Relaxed structures: Sc6BC

Biaxial strain was applied to Sc6BC in the (001) plane. Positive strain is tensile. Indices refer to the conventional cell of the ordered crystal (P2/m). The atoms and the rest of the lattice relaxed, so that the only stress is the imposed one.

Sc6BC (P2/m), relaxed in r2SCAN (VASP):
{"group": "P2/m", "cell": {"a": 6.073, "b": 3.253, "c": 8.468, "beta": 99.04}, "sites": [["B", "1g", 0.5, 0, 0.5], ["C", "1f", 0, 0.5, 0.5], ["Sc", "1a", 0, 0, 0], ["Sc", "1e", 0.5, 0.5, 0], ["Sc", "2m", 0.1937, 0, 0.6471], ["Sc", "2n", 0.2741, 0.5, 0.3421]]}

Sc6BC (P2/m), relaxed in PBEsol (Quantum ESPRESSO):
{"group": "P2/m", "cell": {"a": 5.965, "b": 3.209, "c": 8.372, "beta": 100.19}, "sites": [["B", "1g", 0.5, 0, 0.5], ["C", "1f", 0, 0.5, 0.5], ["Sc", "1a", 0, 0, 0], ["Sc", "1e", 0.5, 0.5, 0], ["Sc", "2m", 0.1974, 0, 0.6488], ["Sc", "2n", 0.2682, 0.5, 0.34]]}

Sc6BC (P2/m), -1.6% biaxial strain in the (001) plane, relaxed in r2SCAN (VASP):
{"group": "P2/m", "cell": {"a": 5.976, "b": 3.201, "c": 8.506, "beta": 98.46}, "sites": [["B", "1g", 0.5, 0, 0.5], ["C", "1f", 0, 0.5, 0.5], ["Sc", "1a", 0, 0, 0], ["Sc", "1e", 0.5, 0.5, 0], ["Sc", "2m", 0.1934, 0, 0.6477], ["Sc", "2n", 0.2759, 0.5, 0.3408]]}

Sc6BC (P2/m), -1.6% biaxial strain in the (001) plane, relaxed in PBEsol (Quantum ESPRESSO):
{"group": "P2/m", "cell": {"a": 5.869, "b": 3.158, "c": 8.425, "beta": 99.86}, "sites": [["B", "1g", 0.5, 0, 0.5], ["C", "1f", 0, 0.5, 0.5], ["Sc", "1a", 0, 0, 0], ["Sc", "1e", 0.5, 0.5, 0], ["Sc", "2m", 0.1979, 0, 0.6493], ["Sc", "2n", 0.269, 0.5, 0.3387]]}

Sc6BC (P2/m), -0.8% biaxial strain in the (001) plane, relaxed in r2SCAN (VASP):
{"group": "P2/m", "cell": {"a": 6.024, "b": 3.227, "c": 8.487, "beta": 98.76}, "sites": [["B", "1g", 0.5, 0, 0.5], ["C", "1f", 0, 0.5, 0.5], ["Sc", "1a", 0, 0, 0], ["Sc", "1e", 0.5, 0.5, 0], ["Sc", "2m", 0.1936, 0, 0.6474], ["Sc", "2n", 0.2749, 0.5, 0.3415]]}

Sc6BC (P2/m), -0.8% biaxial strain in the (001) plane, relaxed in PBEsol (Quantum ESPRESSO):
{"group": "P2/m", "cell": {"a": 5.916, "b": 3.184, "c": 8.399, "beta": 100.02}, "sites": [["B", "1g", 0.5, 0, 0.5], ["C", "1f", 0, 0.5, 0.5], ["Sc", "1a", 0, 0, 0], ["Sc", "1e", 0.5, 0.5, 0], ["Sc", "2m", 0.1977, 0, 0.6491], ["Sc", "2n", 0.2686, 0.5, 0.3393]]}

Sc6BC (P2/m), +0.8% biaxial strain in the (001) plane, relaxed in r2SCAN (VASP):
{"group": "P2/m", "cell": {"a": 6.122, "b": 3.279, "c": 8.447, "beta": 99.3}, "sites": [["B", "1g", 0.5, 0, 0.5], ["C", "1f", 0, 0.5, 0.5], ["Sc", "1a", 0, 0, 0], ["Sc", "1e", 0.5, 0.5, 0], ["Sc", "2m", 0.1937, 0, 0.6469], ["Sc", "2n", 0.2734, 0.5, 0.3428]]}

Sc6BC (P2/m), +0.8% biaxial strain in the (001) plane, relaxed in PBEsol (Quantum ESPRESSO):
{"group": "P2/m", "cell": {"a": 6.012, "b": 3.235, "c": 8.344, "beta": 100.37}, "sites": [["B", "1g", 0.5, 0, 0.5], ["C", "1f", 0, 0.5, 0.5], ["Sc", "1a", 0, 0, 0], ["Sc", "1e", 0.5, 0.5, 0], ["Sc", "2m", 0.1971, 0, 0.6486], ["Sc", "2n", 0.2677, 0.5, 0.3407]]}

Sc6BC (P2/m), +1.6% biaxial strain in the (001) plane, relaxed in r2SCAN (VASP):
{"group": "P2/m", "cell": {"a": 6.17, "b": 3.305, "c": 8.427, "beta": 99.52}, "sites": [["B", "1g", 0.5, 0, 0.5], ["C", "1f", 0, 0.5, 0.5], ["Sc", "1a", 0, 0, 0], ["Sc", "1e", 0.5, 0.5, 0], ["Sc", "2m", 0.1935, 0, 0.6466], ["Sc", "2n", 0.2728, 0.5, 0.3436]]}

Sc6BC (P2/m), +1.6% biaxial strain in the (001) plane, relaxed in PBEsol (Quantum ESPRESSO):
{"group": "P2/m", "cell": {"a": 6.06, "b": 3.261, "c": 8.315, "beta": 100.56}, "sites": [["B", "1g", 0.5, 0, 0.5], ["C", "1f", 0, 0.5, 0.5], ["Sc", "1a", 0, 0, 0], ["Sc", "1e", 0.5, 0.5, 0], ["Sc", "2m", 0.1969, 0, 0.6484], ["Sc", "2n", 0.2672, 0.5, 0.3413]]}

Sc6BC (P2/m), +1.6% biaxial strain in the (001) plane, other dimensions held, relaxed in r2SCAN (VASP):
{"group": "P2/m", "cell": {"a": 6.17, "b": 3.305, "c": 8.472, "beta": 99.19}, "sites": [["B", "1g", 0.5, 0, 0.5], ["C", "1f", 0, 0.5, 0.5], ["Sc", "1a", 0, 0, 0], ["Sc", "1e", 0.5, 0.5, 0], ["Sc", "2m", 0.1927, 0, 0.6459], ["Sc", "2n", 0.274, 0.5, 0.3441]]}

Sc6BC (P2/m), +1.6% biaxial strain in the (001) plane, other dimensions held, relaxed in PBEsol (Quantum ESPRESSO):
{"group": "P2/m", "cell": {"a": 6.06, "b": 3.261, "c": 8.376, "beta": 100.35}, "sites": [["B", "1g", 0.5, 0, 0.5], ["C", "1f", 0, 0.5, 0.5], ["Sc", "1a", 0, 0, 0], ["Sc", "1e", 0.5, 0.5, 0], ["Sc", "2m", 0.1963, 0, 0.6475], ["Sc", "2n", 0.2681, 0.5, 0.342]]}
